Monoclinic SbVS4 from first principles

This crystal was modelled from BiVS4 (P2/m; itself made from PtSe2 by substitution) by replacing Bi by Sb.

Method
PBE+D3(BJ): plane-wave DFT (VASP), gave the structure

Computing times, on virtual CPUs of a shared server
Method | k-points | One run
PBE+D3(BJ) (VASP) | 7×10×5 | not given
rSCAN (GPAW) | 7×10×5 | 8 min on 4 CPUs
One run is the wall time to compute the 6-atom cell from scratch, at fixed geometry with those k-points, plus any analysis of its bands, orbitals and charges, which differs between methods.

The density of states is a broadened average over interpolated bands, and can be 20% or more from the value at the Fermi level itself. The orbitals' densities at the program's own Fermi level add up to more than the PBE+D3(BJ) density of states. Two such values in three are over 10% too low, and some by half. The properties listed below are for a state without spin. A further run found that under PBE+D3(BJ) a magnetic state lies lower, so the missing moment comes from the set-up and isn't that functional's prediction. The formation energy's elemental references include the S8 molecule.

Structure
The crystal is monoclinic (P2/m). Its primitive cell in JSON:
{"lattice_angstrom": [[0.0, 5.4432, -0.0735], [3.4487, 0.0, 0.0], [0.0, -0.3221, -6.2976]], "species": ["S", "S", "S", "S", "V", "Sb"], "fractional": [[0.2497, 0.5, 0.8557], [0.7373, 0.0, 0.6979], [0.2627, 0.0, 0.3021], [0.7503, 0.5, 0.1443], [0.0, 0.0, 0.0], [0.0, 0.5, 0.5]]}

Properties
Property | PBE+D3(BJ)
Formation energy (eV/atom) | −0.586
Volume per atom (Å³) | 19.72
Density of states at E_F (states/eV per atom) | 0.37

It has no band gap in PBE+D3(BJ), and the states at the Fermi level are mainly V d. With 9×13×7 k-points in place of 7×10×5, PBE+D3(BJ) gives a density of states at E_F of 0.40 states/eV per atom.